Relaxed structures: K2ScTlI6

One point defect at a time was put into K2ScTlI6: Tl-on-I antisite (site 1 of 2); I vacancy (site 2 of 2). The perfect cell has 30 atoms. Its lattice was held, and the atoms relaxed.

K2ScTlI6 (R3), relaxed in PBEsol:
{"group": "R3", "cell": {"a": 8.427, "c": 20.969}, "sites": [["I", "9b", 0.0352, 0.7441, 0.3852], ["I", "9b", 0.0808, 0.3637, 0.8932], ["K", "3a", 0, 0, 0.0018], ["K", "3a", 0, 0, 0.5151], ["Sc", "3a", 0, 0, 0.3036], ["Tl", "3a", 0, 0, 0.7972]]}

A neutral Tl-on-I antisite (site 1 of 2) in K2ScTlI6 (R3), 30-atom cell, spin-polarized, relaxed in PBEsol:
30
Lattice="-4.2136 -7.2981 0 4.2136 -7.2981 0 0 0 20.9695" pbc="T T T"
I -2.381 -10.129 0.827
I 1.527 -11.447 0.883
I 0.729 -7.399 0.864
Tl -0.004 -4.777 2.966
K -0.004 -9.654 3.607
I -1.861 -6.966 4.827
I -0.964 -2.061 4.848
I 2.841 -5.282 4.9
Sc 0.045 -14.515 6.588
K -0.016 -4.767 6.901
I -3.088 -9.221 8.298
I 1.888 -7.229 8.284
I -3.011 -5.346 8.368
Tl -0.088 -9.61 9.566
K 4.005 -7.103 11.127
Tl -0.269 -6.871 11.26
I -1.527 -2.99 11.719
I -1.704 -11.167 12.047
Sc 0.096 -4.642 13.263
I -2.346 -6.169 13.911
I 1.511 -7.134 14.094
K -0.016 -10.248 15.02
I 0.537 -3.415 15.79
Tl 4.094 -7.457 16.294
I -0.675 -11.937 18.46
I -1.597 -7.883 18.477
I 2.3 -9.168 18.58
K 0.026 -4.786 19.229
Sc -0.044 -9.657 20.13
K -0.006 -14.51 20.93

A neutral I vacancy (site 2 of 2) in K2ScTlI6 (R3), 30-atom cell, spin-polarized, relaxed in PBEsol:
29
Lattice="-4.2136 -7.2981 0 4.2136 -7.2981 0 0 0 20.9695" pbc="T T T"
K 3.932 -7.355 0.255
I 1.335 -11.615 1.111
I 1.618 -2.949 1.137
I 0.52 -7.674 1.217
Tl -0.101 -5.008 3.137
K -0.375 -10.1 3.858
I 3.202 -6.492 3.99
I 0.651 -2.657 5.647
I -0.768 -7.239 6.12
Sc -3.666 -7.139 6.179
I 0.964 -11.64 6.782
I 3.066 -7.456 8.387
K -0.126 -4.593 8.528
Tl 0.194 -9.228 8.903
I -0.985 -6.962 11.237
I 2.398 -10.252 11.343
I 2.136 -4.199 11.266
K 3.98 -7.151 12.138
Sc -0.183 -4.751 12.967
K -0.219 -9.636 13.707
I 1.363 -6.603 14.612
I -2.537 -5.234 14.662
I 0.601 -2.549 14.691
Tl 3.999 -7.286 16.812
K -0.261 -4.883 17.53
I -1.128 -12.028 18.793
I 2.094 -9.363 18.751
I -1.769 -7.919 18.822
Sc -0.238 -9.816 20.426
